Relaxed structures: Na2HCl

Biaxial strain was applied to Na2HCl in the (0001) plane. Positive strain is tensile. Indices refer to the conventional cell of the ordered crystal (R-3m). On the cubic axes of the simpler crystal in which H and Cl aren't told apart, (0001) is of the type {111}. The atoms and the rest of the lattice relaxed, so that the only stress is the imposed one.

Na2HCl (R-3m), +1% biaxial strain in the (0001) plane, relaxed in PBEsol (VASP):
{"group": "R-3m", "cell": {"a": 3.759, "c": 18.194}, "sites": [["Cl", "3a", 0, 0, 0], ["H", "3b", 0, 0, 0.5], ["Na", "6c", 0, 0, 0.2407]]}

Na2HCl (R-3m), +2% biaxial strain in the (0001) plane, relaxed in PBEsol (VASP):
{"group": "R-3m", "cell": {"a": 3.796, "c": 18.082}, "sites": [["Cl", "3a", 0, 0, 0], ["H", "3b", 0, 0, 0.5], ["Na", "6c", 0, 0, 0.2409]]}

Na2HCl (R-3m), +3% biaxial strain in the (0001) plane, relaxed in PBEsol (VASP):
{"group": "R-3m", "cell": {"a": 3.834, "c": 17.97}, "sites": [["Cl", "3a", 0, 0, 0], ["H", "3b", 0, 0, 0.5], ["Na", "6c", 0, 0, 0.241]]}

Na2HCl (R-3m), +3% biaxial strain in the (0001) plane, other dimensions held, relaxed in PBEsol (VASP):
{"group": "R-3m", "cell": {"a": 3.834, "c": 18.304}, "sites": [["Cl", "3a", 0, 0, 0], ["H", "3b", 0, 0, 0.5], ["Na", "6c", 0, 0, 0.2415]]}
